Relaxed structures: GeO2

Films of GeO2 with (100) faces were cut to different thicknesses. Each has the bulk's composition, and bare surfaces. The in-plane lattice was held at the bulk's, and all atoms relaxed.

The (100) surface of GeO2 (P41212), 7.5 Å film, relaxed in PBEsol (Quantum ESPRESSO):
18
Lattice="7.1878 0 0 0 4.9799 0 0 0 18.7972" pbc="T T F"
O 6.892 1.633 6.951
O 5.687 4.123 6.951
Ge 5.681 0.664 7.796
Ge 6.898 3.154 7.796
O 4.144 1.483 7.884
O 1.247 3.973 7.884
O 6.362 0.248 9.399
O 1.897 1.41 9.399
Ge 3.526 2.145 9.399
O 6.217 2.738 9.399
O 3.494 3.9 9.399
Ge 1.865 4.635 9.399
O 4.144 1.483 10.913
O 1.247 3.973 10.913
Ge 5.68 0.664 11.001
Ge 6.898 3.154 11.001
O 6.892 1.633 11.847
O 5.687 4.123 11.847

The (100) surface of GeO2 (P41212), 10.0 Å film, relaxed in PBEsol (Quantum ESPRESSO):
24
Lattice="7.1878 0 0 0 4.9799 0 0 0 21.2873" pbc="T T F"
O 3.679 0.423 7.044
O 6.799 1.387 7.276
O 1.379 3.704 7.327
O 5.711 3.83 7.513
Ge 5.313 0.529 7.749
Ge 7.127 2.952 8.035
Ge 2.561 4.636 8.212
O 2.078 1.073 9.195
O 5.031 1.285 9.322
O 3.42 3.653 9.407
O 0.146 3.249 9.738
Ge 3.478 1.963 9.846
Ge 7.072 3.017 11.441
O 3.74 1.731 11.549
O 7.014 1.327 11.88
O 1.437 3.695 11.966
O 5.672 3.907 12.093
Ge 6.154 0.343 13.075
Ge 3.533 2.028 13.253
Ge 1.719 4.451 13.539
O 2.117 1.15 13.775
O 4.973 1.276 13.961
O 3.205 3.593 14.011
O 0.085 4.557 14.243
